Computed properties of BaSrAg6In (P3m1)

This crystal was modelled from Sr2Ag6In (P-3m1) by replacing 50% of the Sr by Ba in an ordered pattern.

How was it computed?
The geometry is from r2SCAN (our DFT code, 500 eV cutoff) under symmetry constraints. Values from the hybrid HSE06 (our DFT code) and PBEsol (our DFT code) follow a separate relaxation.

Computing times, on virtual CPUs of a shared AMD EPYC server
Method | k-points | One run
r2SCAN (our DFT code) | 6×6×5 | 84 s on 1 CPU
PBEsol (our DFT code) | 6×6×5 | 60 s on 1 CPU
r2SCAN+SOC (our DFT code) | 6×6×5 | 1.9 min on 2 CPUs
OFR2 (VASP) | 6×6×5 | not given
HSE06 (our DFT code) | 6×6×5 | 65 s on 8 CPUs
One run is the wall time to compute the 9-atom cell from scratch, at fixed geometry with those k-points, plus any analysis of its bands, orbitals and charges, which differs between methods.

r2SCAN: This metal's shear constants change too much with the k-mesh or smearing to give. HSE06 tends to make a metal's bands too wide and its moments too large, so a GGA is often nearer to measurement. The density of states is a broadened average over interpolated bands, and can be 20% or more from the value at the Fermi level itself.

Where are the atoms?
The crystal is trigonal (P3m1). Its primitive cell in POSCAR format:
BaSrAg6In
1.0
6.3139 0 0
-3.1569 5.468 0
0 0 6.2759
Ba Sr Ag In
1 1 6 1
Direct
0.3333 0.6667 0.1494
0.6667 0.3333 0.8425
0.1796 0.8204 0.6616
0.8175 0.1825 0.34
0.1796 0.3592 0.6616
0.8175 0.635 0.34
0.6408 0.8204 0.6616
0.365 0.1825 0.34
0 0 0.0033

What does the calculation predict?
Property | Method and value
Formation energy (eV/atom) | r2SCAN gives −0.221, HSE06 gives −0.206, PBEsol gives −0.195
Volume per atom (Å³) | r2SCAN gives 24.07, HSE06 gives 24.76, PBEsol gives 23.06
Bulk modulus (GPa) | r2SCAN gives 53, HSE06 gives 46, PBEsol gives 58
Density of states within 0.4 eV of E_F (states/eV per atom) | r2SCAN gives 0.39, HSE06 gives 0.37, PBEsol gives 0.43

It has no band gap in r2SCAN. It has none in HSE06 either. r2SCAN-L in the program VASP has no result, as it failed a test of convergence.

What is known of its stability?
At 0 K, PBEsol finds no imaginary vibration at the zone centre, though the machine-learned potential PET-MAD-S 1.6 finds a vibration that is very soft or unstable. Its r2SCAN energy of mixing from Sr2Ag6In and Ba2Ag6In in the P-3m1 structure is +3 meV/atom.